Relaxed structures: MgZnO2

In MgZnO2, every Mg atom was replaced by Ca or Cd. Each began in the structure of MgZnO2, and the atoms and the lattice relaxed within its symmetry.

CaZnO2 (R-3m), relaxed in r2SCAN:
{"group": "R-3m", "cell": {"a": 3.222, "c": 30.904}, "sites": [["Ca", "6c", 0, 0, 0.1206], ["O", "3a", 0, 0, 0], ["O", "3b", 0, 0, 0.5], ["O", "6c", 0, 0, 0.2578], ["Zn", "6c", 0, 0, 0.3711]]}

CaZnO2 (R-3m), relaxed in PBEsol:
{"group": "R-3m", "cell": {"a": 3.216, "c": 30.689}, "sites": [["Ca", "6c", 0, 0, 0.1206], ["O", "3a", 0, 0, 0], ["O", "3b", 0, 0, 0.5], ["O", "6c", 0, 0, 0.2576], ["Zn", "6c", 0, 0, 0.3712]]}

CdZnO2 (R-3m), relaxed in r2SCAN:
{"group": "R-3m", "cell": {"a": 3.161, "c": 31.38}, "sites": [["Cd", "6c", 0, 0, 0.1211], ["O", "3a", 0, 0, 0], ["O", "3b", 0, 0, 0.5], ["O", "6c", 0, 0, 0.2585], ["Zn", "6c", 0, 0, 0.3712]]}

CdZnO2 (R-3m), relaxed in PBEsol:
{"group": "R-3m", "cell": {"a": 3.154, "c": 31.323}, "sites": [["Cd", "6c", 0, 0, 0.1212], ["O", "3a", 0, 0, 0], ["O", "3b", 0, 0, 0.5], ["O", "6c", 0, 0, 0.2586], ["Zn", "6c", 0, 0, 0.3712]]}

CdZnO2 (R-3m), held on the lattice of MgZnO2, relaxed in r2SCAN:
{"group": "R-3m", "cell": {"a": 2.998, "c": 29.329}, "sites": [["Cd", "6c", 0, 0, 0.1206], ["O", "3a", 0, 0, 0], ["O", "3b", 0, 0, 0.5], ["O", "6c", 0, 0, 0.2595], ["Zn", "6c", 0, 0, 0.3706]]}

CdZnO2 (R-3m), held on the lattice of MgZnO2, relaxed in PBEsol:
{"group": "R-3m", "cell": {"a": 3.001, "c": 29.321}, "sites": [["Cd", "6c", 0, 0, 0.1207], ["O", "3a", 0, 0, 0], ["O", "3b", 0, 0, 0.5], ["O", "6c", 0, 0, 0.2596], ["Zn", "6c", 0, 0, 0.3707]]}
